Relaxed structures: Ge9Si

The amount of P in Ge9Si was varied, by putting it in place of one Ge atom (site 8 of 9) in cells of 30 and 10 atoms. In each cell the atoms and the lattice relaxed.

P substituting for Ge (site 8 of 9) in Ge9Si (R3m), 3.7% P, relaxed in LDA (Quantum ESPRESSO):
30
Lattice="0.0122 -6.8806 -0.0044 -5.977 3.4508 0.0088 2.0101 -1.1606 -15.9783" pbc="T T T"
Ge 0.029 -4.578 -15.951
Ge 1.995 -1.172 -15.951
Ge -1.953 -1.163 -15.943
Ge 0.027 -4.587 -13.512
Ge -1.967 -1.155 -13.501
Ge -3.975 2.285 -13.503
Si -1.966 -5.736 -12.814
Si -3.965 -2.296 -12.81
Si 0.016 -2.301 -12.716
Ge -1.959 -5.736 -10.462
Ge -3.961 -2.303 -10.457
P 0.009 -2.296 -10.404
Ge -1.962 -3.421 -9.63
Ge -3.976 0.004 -9.642
Ge -0.002 -0.027 -9.63
Ge -1.956 -3.425 -7.201
Ge -3.988 0.011 -7.209
Ge 0.004 -0.031 -7.201
Ge -3.954 -4.579 -6.424
Ge 0.016 -4.603 -6.429
Ge -1.996 -1.139 -6.408
Ge -3.962 -4.578 -3.991
Ge 0.012 -4.597 -3.995
Ge -1.993 -1.141 -3.969
Ge -1.98 -5.725 -3.184
Ge -3.981 -2.29 -3.18
Ge 0.012 -2.298 -3.207
Ge -1.976 -5.723 -0.758
Ge -3.981 -2.293 -0.754
Ge 0.015 -2.3 -0.77

P substituting for Ge (site 8 of 9) in Ge9Si (R3m), 11.1% P, relaxed in LDA (Quantum ESPRESSO):
10
Lattice="-3.9919 0 0 1.996 -3.4571 0 1.996 1.1524 15.6967" pbc="T T T"
Ge 0 0 0.081
Ge 0 0 2.525
Si -1.996 -1.152 3.203
P -1.996 -1.152 5.462
Ge 0 -2.305 6.107
Ge 0 -2.305 8.55
Ge 0 0 9.326
Ge 0 0 11.765
Ge 1.996 -1.152 12.551
Ge 1.996 -1.152 14.989
